Crystal record: Ba2GdAg5Se6 (C2/m)

The starting structure is that of Ba2YAg5S6 (C2/m), with Y replaced by Gd, and S replaced by Se.

Method
VASP relaxed the atoms and the lattice in PBE+U, with PBE PAW potentials (Se, Ag, Ba_sv_GW, Gd), a 520 eV cutoff, Gaussian smearing of 0.05 eV, U = 6 eV on Gd f and 6×6×2 k-points along the computed cell's own vectors. The spins are collinear and spin–orbit coupling is left out, so no moment has an orbital part. An atom's moment is the part within a sphere round it, so the atoms' moments needn't add up to the cell's. In a test, a search of spin orders like the one below ended with antiparallel spins for three in four known antiferromagnets, and with parallel ones for seven in eight ferromagnets.

Computing times, on virtual CPUs of a shared Intel Xeon server
Method | k-points | Work | Runs | Total CPU time
PBE+U (VASP) | 6×6×2 | 1 cell of 14 atoms, relaxed | 6 | 13 h
A total includes any relaxation, mostly from another method's geometry, and further runs for band edges, spin states, other properties or references, whose cells and meshes can differ.

The PBE+U formation energy is against the pure elements, each relaxed by the same method. It includes the fitted corrections of Wang et al. (2021) that the Materials Project uses: −0.472 eV for each Se. In a test on known compounds, such values lay typically 0.05 eV per atom from measured enthalpies, and over 0.18 in one case of ten. It doesn't show whether the crystal is stable against other compounds.

Results
Property | Method and value
Net spin moment of the 14-atom cell | PBE+U gives 7.00 μB
Formation energy | PBE+U gives −1.213 eV/atom
Volume | PBE+U gives 26.40 Å³ per atom

In PBE+U the state given has parallel spins, and a gap at the computed k-points. Its spins started with sizes of 7 μB on Gd. The crystal was first relaxed from a start with parallel spins, and two other patterns of signs were then tried at that geometry. The first state is the one given. The nearest other had antiparallel spins that cancel, and lay within 1 meV per atom of Gd of it, above or below. So small a difference leaves the true order open. The relaxation kept the symmetry of the atoms and their starting spins. Any distortions of under 0.02 Å were then averaged out.

Structure
The crystal is monoclinic (C2/m). Its 14-atom cell in fractional coordinates:
a, b, c = 7.588, 7.588, 11.607 Å; α, β, γ = 93.89°, 93.89°, 33.67°
Se 0.8704 0.8704 0.5472
Se 0.1296 0.1296 0.4528
Se 0.8395 0.8395 0.9007
Se 0.1605 0.1605 0.0993
Se 0.5863 0.5863 0.7373
Se 0.4137 0.4137 0.2627
Ag 0.9787 0.9787 0.7465
Ag 0.0213 0.0213 0.2535
Ag 0.6378 0.6378 0.9636
Ag 0.3622 0.3622 0.0364
Ag 0 0 0
Ba 0.7477 0.7477 0.2934
Ba 0.2523 0.2523 0.7066
Gd 0.5 0.5 0.5

Spin moments in μB, in the same order of atoms:
PBE+U: −0.02 −0.02 0.00 0.00 −0.01 −0.01 0.00 0.00 0.00 0.00 0.00 0.00 0.00 6.87